LaCoGaSi (Cmcm)

LaCoGaSi was built from LaPtGeSi (Cmcm) by replacing Ge by Ga, then replacing Pt by Co.

Method
Structure relaxed by PBEsol in a DFT program. Relaxed separately: the hybrid HSE06, the machine-learned potential MACE-MPA-0 and r2SCAN.

Computing times, on virtual CPUs of a shared AMD EPYC server
Method | k-points | One run
PBEsol | 9×9×9 | 70 s on 1 CPU
r2SCAN | 9×9×9 | 77 s on 1 CPU
HSE06 | 7×7×7 | 45 s on 8 CPUs
MACE-MPA-0 | n/a | under 1 s on 1 CPU
PBEsol+DMFT (w2dynamics) | 8×8×8 | not given
One run is the wall time to compute the 8-atom cell from scratch, at fixed geometry with those k-points, plus any analysis of its bands, orbitals and charges, which differs between methods. DMFT's k-points and times are for primitive cells, which can have fewer atoms, and one run covers its bands and all the iterations of its loop.

The properties listed below are for a state with no moment on Co. HSE06 tends to make a metal's bands too wide and its moments too large, so a GGA is often nearer to measurement. The density of states is a broadened average over interpolated bands, and can be 20% or more from the value at the Fermi level itself.

Structure
The crystal is orthorhombic (Cmcm). Its primitive cell in POSCAR format:
LaCoGaSi
1.0
4.1219 0 0
0 0 4.1423
2.061 -8.5306 0
Si Ga La Co
2 2 2 2
Direct
0.7503 0.75 0.4995
0.2497 0.25 0.5005
0.4566 0.75 0.0868
0.5434 0.25 0.9132
0.1148 0.75 0.7704
0.8852 0.25 0.2296
0.3155 0.75 0.3691
0.6845 0.25 0.6309

Properties
Property | PBEsol | HSE06 | MACE-MPA-0 | r2SCAN
Formation energy (eV/atom) | −0.679 | −0.519 | −0.646 | −0.602
Volume per atom (Å³) | 18.21 | 18.64 | 19.15 | 18.73
Bulk modulus (GPa) | 104 | n/a | n/a | n/a
Density of states at E_F (states/eV per atom) | 0.86 | 0.62 | n/a | 0.80
Shear modulus (GPa) | 31 | n/a | n/a | n/a
Debye temperature from elasticity (K) | 273 | n/a | n/a | n/a
Highest phonon at Γ (cm⁻¹) | 323 | 311 | 286 | 298

It has no band gap in PBEsol. It has none in HSE06 either. Dynamical mean-field theory (PBEsol+DMFT in w2dynamics; U = 7.3 eV and J = 0.88 eV on Co d; no 4f states) describes the paramagnet at 600 K. Such results depend on U and J. The paramagnet is a Fermi liquid. It has a mass enhancement of 1.2 and no large unscreened d moment.

Stability
At 0 K, PBEsol finds no imaginary vibration at the zone centre, though r2SCAN finds it unstable, with imaginary vibration at the zone centre (down to 50i cm⁻¹).